Computed properties of HfZr3Ge4Sb4 (I4mm)

HfZr3Ge4Sb4 was derived from HfGeSb (P4/nmm) by replacing 75% of the Hf by Zr in an ordered pattern.

The geometry is from r2SCAN (500 eV cutoff) under symmetry constraints. Values from PBEsol and the machine-learned potential PET-OMAD-S follow a separate relaxation.

Computing times, on virtual CPUs of a shared AMD EPYC server
Method | k-points | One run
r2SCAN | 6×6×6 | 1.8 min on 1 CPU
PBEsol | 6×6×6 | 69 s on 1 CPU
r2SCAN+SOC | 6×6×6 | 2.3 min on 2 CPUs
PET-OMAD-S | n/a | under 1 s on 1 CPU
One run is the wall time to compute the 12-atom cell from scratch, at fixed geometry with those k-points, plus any analysis of its bands, orbitals and charges, which differs between methods.

The density of states is a broadened average over interpolated bands, and can be 20% or more from the value at the Fermi level itself.

The crystal is tetragonal (I4mm). Its primitive cell in extended XYZ format, in Å:
12
Lattice="-3.8165 3.8165 0 -3.8165 -3.8165 0 3.8165 0 8.678" pbc="T T T"
Ge 0 -3.809 8.671
Ge 0 -0.007 8.671
Ge 1.901 -1.908 8.671
Ge -1.901 -1.908 8.671
Sb 1.908 0 5.315
Sb -1.908 0 5.315
Sb -3.817 -1.908 3.377
Sb -3.817 1.908 3.375
Zr -5.725 0 2.166
Zr -1.908 0 2.166
Zr 0 1.908 6.512
Hf 0 -1.908 6.513

At 0 K, r2SCAN finds no imaginary vibration at the zone centre.

Formation energy (eV/atom): r2SCAN gives −0.620, PBEsol gives −0.654, PET-OMAD-S gives −0.656
Volume per atom (Å³): r2SCAN gives 21.07, PBEsol gives 20.47, PET-OMAD-S gives 20.47
Bulk modulus (GPa): PBEsol gives 110, PET-OMAD-S gives 101
Density of states within 0.4 eV of E_F (states/eV per atom): r2SCAN gives 0.32, PBEsol gives 0.34
Shear modulus (GPa): PBEsol gives 80, PET-OMAD-S gives 70
Debye temperature from elasticity (K): PBEsol gives 373, PET-OMAD-S gives 349

It has no band gap in r2SCAN.